Crystal record: In3Ga4N3As4 (R3m)

In3Ga4N3As4 was modelled from In3Ga4P3As4 (R3m; itself made from GaAs by substitution) by replacing P by N.

We optimised the atoms and lattice with plane-wave r2SCAN in VASP, keeping the symmetry. For comparison we relaxed it with PBEsol (VASP) and the machine-learned potential PET-OMat-S.

Computing times, on virtual CPUs of a shared Intel Xeon server
Method | k-points | One run
r2SCAN (VASP) | 10×10×10 | 11 min on 16 CPUs
PBEsol (VASP) | 10×10×10 | 3.4 min on 16 CPUs
PET-OMat-S | n/a | under 1 s on 1 CPU
One run is the wall time to compute the 14-atom cell from scratch, at fixed geometry with those k-points, plus any analysis of its bands, orbitals and charges, which differs between methods.

A machine-learned potential finds that this structure, once disturbed, distorts and gains at least 52 meV per atom. The density of states is a broadened average over interpolated bands, and can be 20% or more from the value at the Fermi level itself.

data_In3Ga4N3As4
_symmetry_space_group_name_H-M 'R3m'
_symmetry_Int_Tables_number 160
_cell_length_a 3.797
_cell_length_b 3.797
_cell_length_c 66.238
_cell_angle_alpha 90
_cell_angle_beta 90
_cell_angle_gamma 120
loop_
_atom_site_label
_atom_site_fract_x
_atom_site_fract_y
_atom_site_fract_z
N1 0 0 0.5244
N2 0 0 0.8211
N3 0 0 0.1124
Ga1 0 0 0.0037
Ga2 0 0 0.85
Ga3 0 0 0.4384
Ga4 0 0 0.7211
As1 0 0 0.9671
As2 0 0 0.2427
As3 0 0 0.4014
As4 0 0 0.6842
In1 0 0 0.2815
In2 0 0 0.5567
In3 0 0 0.1452

At 0 K, PET-OMat-S finds it unstable, with imaginary vibration in a supercell of 56 atoms (down to 34i cm⁻¹).

Property | Method and value
Formation energy (eV/atom) | r2SCAN gives −0.074, PBEsol gives 0.024, PET-OMat-S gives 0.036
Volume per atom (Å³) | r2SCAN gives 19.69, PBEsol gives 19.53, PET-OMat-S gives 20.41
Bulk modulus (GPa) | PET-OMat-S gives 70
Density of states within 0.4 eV of E_F (states/eV per atom) | r2SCAN gives 0.09, PBEsol gives 0.11

It has no band gap in r2SCAN.